Relaxed structures: Pb4S3Se

In Pb4S3Se, every Pb atom was replaced by Zn, Ge, Cd or Sn. Each began in the structure of Pb4S3Se, and the atoms and the lattice relaxed within its symmetry.

Pb4S3Se (I4/mmm), relaxed in r2SCAN (our DFT code):
{"group": "I4/mmm", "cell": {"a": 6.03, "c": 12.049}, "sites": [["Pb", "4c", 0, 0.5, 0], ["Pb", "4e", 0, 0, 0.2556], ["S", "2b", 0, 0, 0.5], ["S", "4d", 0, 0.5, 0.25], ["Se", "2a", 0, 0, 0]]}

Pb4S3Se (I4/mmm), relaxed in PBEsol (GPAW):
{"group": "I4/mmm", "cell": {"a": 5.95, "c": 11.888}, "sites": [["Pb", "4c", 0, 0.5, 0], ["Pb", "4e", 0, 0, 0.2555], ["S", "2b", 0, 0, 0.5], ["S", "4d", 0, 0.5, 0.25], ["Se", "2a", 0, 0, 0]]}

Pb4S3Se (I4/mmm), relaxed in r2SCAN+SOC (our DFT code):
{"group": "I4/mmm", "cell": {"a": 6.017, "c": 12.024}, "sites": [["Pb", "4c", 0, 0.5, 0], ["Pb", "4e", 0, 0, 0.2557], ["S", "2b", 0, 0, 0.5], ["S", "4d", 0, 0.5, 0.25], ["Se", "2a", 0, 0, 0]]}

Zn4S3Se (I4/mmm), unstable to distortion according to a learned potential, relaxed in r2SCAN+SOC (our DFT code):
{"group": "I4/mmm", "cell": {"a": 5.132, "c": 10.246}, "sites": [["S", "2b", 0, 0, 0.5], ["S", "4d", 0, 0.5, 0.25], ["Se", "2a", 0, 0, 0], ["Zn", "4c", 0, 0.5, 0], ["Zn", "4e", 0, 0, 0.2586]]}

Ge4S3Se (I4/mmm), unstable to distortion according to a learned potential, relaxed in PBEsol (GPAW):
{"group": "I4/mmm", "cell": {"a": 5.395, "c": 10.778}, "sites": [["Ge", "4c", 0, 0.5, 0], ["Ge", "4e", 0, 0, 0.256], ["S", "2b", 0, 0, 0.5], ["S", "4d", 0, 0.5, 0.25], ["Se", "2a", 0, 0, 0]]}

Ge4S3Se (I4/mmm), unstable to distortion according to a learned potential, relaxed in r2SCAN+SOC (our DFT code):
{"group": "I4/mmm", "cell": {"a": 5.457, "c": 10.901}, "sites": [["Ge", "4c", 0, 0.5, 0], ["Ge", "4e", 0, 0, 0.256], ["S", "2b", 0, 0, 0.5], ["S", "4d", 0, 0.5, 0.25], ["Se", "2a", 0, 0, 0]]}

Cd4S3Se (I4/mmm), relaxed in PBEsol (GPAW):
{"group": "I4/mmm", "cell": {"a": 5.454, "c": 10.893}, "sites": [["Cd", "4c", 0, 0.5, 0], ["Cd", "4e", 0, 0, 0.2566], ["S", "2b", 0, 0, 0.5], ["S", "4d", 0, 0.5, 0.25], ["Se", "2a", 0, 0, 0]]}

Cd4S3Se (I4/mmm), relaxed in r2SCAN+SOC (our DFT code):
{"group": "I4/mmm", "cell": {"a": 5.516, "c": 11.014}, "sites": [["Cd", "4c", 0, 0.5, 0], ["Cd", "4e", 0, 0, 0.2566], ["S", "2b", 0, 0, 0.5], ["S", "4d", 0, 0.5, 0.25], ["Se", "2a", 0, 0, 0]]}

Sn4S3Se (I4/mmm), unstable to distortion according to a learned potential, relaxed in r2SCAN (our DFT code):
{"group": "I4/mmm", "cell": {"a": 5.87, "c": 11.726}, "sites": [["S", "2b", 0, 0, 0.5], ["S", "4d", 0, 0.5, 0.25], ["Se", "2a", 0, 0, 0], ["Sn", "4c", 0, 0.5, 0], ["Sn", "4e", 0, 0, 0.2558]]}

Sn4S3Se (I4/mmm), unstable to distortion according to a learned potential, relaxed in PBEsol (GPAW):
{"group": "I4/mmm", "cell": {"a": 5.792, "c": 11.57}, "sites": [["S", "2b", 0, 0, 0.5], ["S", "4d", 0, 0.5, 0.25], ["Se", "2a", 0, 0, 0], ["Sn", "4c", 0, 0.5, 0], ["Sn", "4e", 0, 0, 0.2557]]}

Sn4S3Se (I4/mmm), unstable to distortion according to a learned potential, relaxed in r2SCAN+SOC (our DFT code):
{"group": "I4/mmm", "cell": {"a": 5.867, "c": 11.72}, "sites": [["S", "2b", 0, 0, 0.5], ["S", "4d", 0, 0.5, 0.25], ["Se", "2a", 0, 0, 0], ["Sn", "4c", 0, 0.5, 0], ["Sn", "4e", 0, 0, 0.2558]]}

Sn4S3Se (I4/mmm), held on the lattice of Pb4S3Se, relaxed in r2SCAN (our DFT code):
{"group": "I4/mmm", "cell": {"a": 6.031, "c": 12.048}, "sites": [["S", "2b", 0, 0, 0.5], ["S", "4d", 0, 0.5, 0.25], ["Se", "2a", 0, 0, 0], ["Sn", "4c", 0, 0.5, 0], ["Sn", "4e", 0, 0, 0.2562]]}

Sn4S3Se (I4/mmm), held on the lattice of Pb4S3Se, relaxed in PBEsol (GPAW):
{"group": "I4/mmm", "cell": {"a": 5.95, "c": 11.886}, "sites": [["S", "2b", 0, 0, 0.5], ["S", "4d", 0, 0.5, 0.25], ["Se", "2a", 0, 0, 0], ["Sn", "4c", 0, 0.5, 0], ["Sn", "4e", 0, 0, 0.256]]}

Sn4S3Se (I4/mmm), held on the lattice of Pb4S3Se, relaxed in r2SCAN+SOC (our DFT code):
{"group": "I4/mmm", "cell": {"a": 6.017, "c": 12.022}, "sites": [["S", "2b", 0, 0, 0.5], ["S", "4d", 0, 0.5, 0.25], ["Se", "2a", 0, 0, 0], ["Sn", "4c", 0, 0.5, 0], ["Sn", "4e", 0, 0, 0.2562]]}
